Relaxed structures: Sc4As3Se

One point defect at a time was put into Sc4As3Se: Se interstitial; O interstitial. The perfect cell has 32 atoms. Its lattice was held, and the atoms relaxed.

A neutral Se interstitial in Sc4As3Se (Pm-3m), 32-atom cell, relaxed in r2SCAN (VASP):
{"group": "R3m", "cell": {"a": 15.481, "c": 9.48}, "sites": [["As", "9b", 0.0843, 0.1686, 0.6653], ["As", "9b", 0.1892, 0.0946, 0.3466], ["As", "18c", 0.0844, 0.4162, 0.6659], ["Sc", "3a", 0, 0, 0.5157], ["Sc", "9b", 0.0028, 0.5014, 0.4983], ["Sc", "9b", 0.0881, 0.1762, 0.162], ["Sc", "9b", 0.1694, 0.0847, 0.8295], ["Sc", "18c", 0.0003, 0.2522, 0.5025], ["Se", "3a", 0, 0, 0.2517], ["Se", "3a", 0, 0, 0.9589], ["Se", "9b", 0.0009, 0.5005, 0.0028]]}

A neutral Se interstitial in Sc4As3Se (Pm-3m), 32-atom cell, relaxed in PBEsol (VASP):
{"group": "R3m", "cell": {"a": 15.299, "c": 9.369}, "sites": [["As", "9b", 0.0843, 0.1686, 0.6667], ["As", "9b", 0.1877, 0.0938, 0.3454], ["As", "18c", 0.0835, 0.416, 0.6654], ["Sc", "3a", 0, 0, 0.5195], ["Sc", "9b", 0.0023, 0.5012, 0.4971], ["Sc", "9b", 0.0884, 0.1769, 0.1608], ["Sc", "9b", 0.17, 0.085, 0.8302], ["Sc", "18c", 0.0009, 0.2523, 0.5025], ["Se", "3a", 0, 0, 0.2547], ["Se", "3a", 0, 0, 0.9624], ["Se", "9b", 0.0005, 0.5002, 0.0017]]}

A neutral O interstitial in Sc4As3Se (Pm-3m), 32-atom cell, relaxed in r2SCAN (VASP):
{"group": "R3m", "cell": {"a": 15.481, "c": 9.48}, "sites": [["As", "9b", 0.0826, 0.1651, 0.6587], ["As", "9b", 0.1877, 0.0938, 0.3459], ["As", "18c", 0.0883, 0.4204, 0.6703], ["O", "3a", 0, 0, 0.2447], ["Sc", "3a", 0, 0, 0.4734], ["Sc", "9b", 0.006, 0.503, 0.4991], ["Sc", "9b", 0.0741, 0.1482, 0.1764], ["Sc", "9b", 0.1699, 0.0849, 0.8254], ["Sc", "18c", 0.0787, 0.4118, 0.1715], ["Se", "3a", 0, 0, 0.9637], ["Se", "9b", 0.0062, 0.5031, 0.0002]]}

A neutral O interstitial in Sc4As3Se (Pm-3m), 32-atom cell, relaxed in PBEsol (VASP):
{"group": "R3m", "cell": {"a": 15.299, "c": 9.369}, "sites": [["As", "9b", 0.0822, 0.1645, 0.6585], ["As", "9b", 0.188, 0.094, 0.3456], ["As", "18c", 0.0883, 0.4209, 0.6706], ["O", "3a", 0, 0, 0.247], ["Sc", "3a", 0, 0, 0.4749], ["Sc", "9b", 0.0064, 0.5032, 0.4982], ["Sc", "9b", 0.0745, 0.1489, 0.1761], ["Sc", "9b", 0.1706, 0.0853, 0.825], ["Sc", "18c", 0.0003, 0.2552, 0.5052], ["Se", "3a", 0, 0, 0.9647], ["Se", "9b", 0.0067, 0.5033, 0.9993]]}
